Crystal record: NiCo2Cu (P3m1)

NiCo2Cu was modelled from IrCo2Cu (P3m1; itself made from Co by substitution) by replacing Ir by Ni.

Structure relaxed by PBEsol in the program VASP. Also run on that structure: r2SCAN (VASP). Relaxed separately: the machine-learned potential SevenNet-0.

Computing times, on virtual CPUs of a shared server
Method | k-points | One run
PBEsol (VASP) | 17×17×5 | 84 s on 2 CPUs
r2SCAN (VASP) | 17×17×5 | 6.7 min on 2 CPUs
SevenNet-0 | n/a | under 1 s on 1 CPU
One run is the wall time to compute the 4-atom cell from scratch, at fixed geometry with those k-points, plus any analysis of its bands, orbitals and charges, which differs between methods.

The plasma energy is the unscreened one, from the bands' slopes on the Fermi surface, which was sampled on a fine grid of its own, and not on the k-mesh. It is not the plasmon's energy, which is shifted by transitions between bands. Among metals that have been measured, Drude fits to optical data mostly come within 10% of such values for simple and noble metals. They are up to about 40% lower for transition metals and their compounds, and lower still for strongly correlated ones. The mean over directions is a root mean square. The spins were started parallel, and another order may lie lower.

Property | Method and value
Formation energy (eV/atom) | PBEsol gives 0.033, SevenNet-0 gives 0.064
Spin moment per atom (μB) | PBEsol gives 0.93, r2SCAN gives 1.03
Volume per atom (Å³) | PBEsol gives 10.60, SevenNet-0 gives 11.23
Drude plasma energy (mean over directions), in eV | PBEsol gives 5.98

It has no band gap in PBEsol, and the states at the Fermi level are mainly Co d and Ni d.

At 0 K, SevenNet-0 finds no imaginary vibration in a supercell of 64 atoms. In PBEsol it is unstable against its elements.

data_NiCo2Cu
_symmetry_space_group_name_H-M 'P3m1'
_symmetry_Int_Tables_number 156
_cell_length_a 2.464
_cell_length_b 2.464
_cell_length_c 8.068
_cell_angle_alpha 90
_cell_angle_beta 90
_cell_angle_gamma 120
loop_
_atom_site_label
_atom_site_fract_x
_atom_site_fract_y
_atom_site_fract_z
Co1 0 0 0.1223
Co2 0.3333 0.6667 0.8842
Cu1 0 0 0.6252
Ni1 0.3333 0.6667 0.3682